Hf2MnRu (Fm-3m)

Hf2MnRu was modelled from Ta2MnRu (Fm-3m) by replacing Ta by Hf.

Structure relaxed by r2SCAN in our DFT code. Relaxed separately: PBEsol (our DFT code) and the machine-learned potential PET-OMat-S.

Computing times, on virtual CPUs of a shared AMD EPYC server
Method | k-points | One run
r2SCAN (our DFT code) | 10×10×10 | 65 s on 1 CPU
r2SCAN (VASP) | 10×10×10 | not given
PBEsol (our DFT code) | 10×10×10 | 36 s on 1 CPU
rMS-RPBEl (VASP) | 10×10×10 | not given
revTPSS (VASP) | 10×10×10 | not given
PET-OMat-S | n/a | under 1 s on 1 CPU
PBEsol+DMFT (w2dynamics) | 16×16×16 | not given
One run is the wall time to compute the 4-atom cell from scratch, at fixed geometry with those k-points, plus any analysis of its bands, orbitals and charges, which differs between methods. DMFT's k-points and times are for primitive cells, which can have fewer atoms, and one run covers its bands and all the iterations of its loop.

r2SCAN tends to overstate a metal's moments. The formation energy's elemental references include antiferromagnetic fcc Mn. The density of states is a broadened average over interpolated bands, and can be 20% or more from the value at the Fermi level itself. The spins were started parallel, and another order may lie lower.

Formation energy (eV/atom): r2SCAN gives −0.393, PBEsol gives −0.431, PET-OMat-S gives −0.468
Spin moment per atom (μB): r2SCAN gives 0.12, PBEsol gives 0.10
Volume per atom (Å³): r2SCAN gives 16.28, PBEsol gives 15.89, PET-OMat-S gives 16.48
Bulk modulus (GPa): PBEsol gives 192, PET-OMat-S gives 168
Density of states at E_F (states/eV per atom): r2SCAN gives 0.75, PBEsol gives 0.82
Shear modulus (GPa): PBEsol gives 85, PET-OMat-S gives 67

It has no band gap in r2SCAN. The hybrid HSE06 in our DFT code has no result, as its electronic state failed the program's own checks. The hybrid HSE12 in our DFT code has no result, as its electronic state failed the program's own checks. Dynamical mean-field theory (PBEsol+DMFT in w2dynamics; U = 6 eV and J = 0.76 eV on Mn d; U = 4.7 eV and J = 0.62 eV on Ru d) describes the paramagnet at 600 K. Such results depend on U and J. The paramagnet is a Fermi liquid. It has a mass enhancement of 1.5 and unscreened d moments of up to 0.7 μB.

At 0 K, r2SCAN finds no imaginary vibration at the zone centre.

data_Hf2MnRu
_symmetry_space_group_name_H-M 'Fm-3m'
_symmetry_Int_Tables_number 225
_cell_length_a 6.387
_cell_length_b 6.387
_cell_length_c 6.387
_cell_angle_alpha 90
_cell_angle_beta 90
_cell_angle_gamma 90
loop_
_atom_site_label
_atom_site_fract_x
_atom_site_fract_y
_atom_site_fract_z
Mn1 0 0 0
Ru1 0 0 0.5
Hf1 0.25 0.25 0.25